Relaxed structures: GeSi3O8

In GeSi3O8, every Ge atom was replaced by Ti or Sn. Each began in the structure of GeSi3O8, and the atoms and the lattice relaxed within its symmetry.

SnSi3O8 (C2), held on the lattice of GeSi3O8, relaxed in PBE (GPAW):
{"group": "C2", "cell": {"a": 7.185, "b": 7.177, "c": 7.08, "beta": 90.29}, "sites": [["O", "4c", 0.0378, 0.8254, 0.7646], ["O", "4c", 0.0667, 0.1885, 0.679], ["O", "4c", 0.1699, 0.4531, 0.4333], ["O", "4c", 0.2125, 0.5293, 0.0579], ["Si", "2b", 0, 0.3171, 0.5], ["Si", "4c", 0.1832, 0, 0.7363], ["Sn", "2a", 0, 0.6903, 0]]}
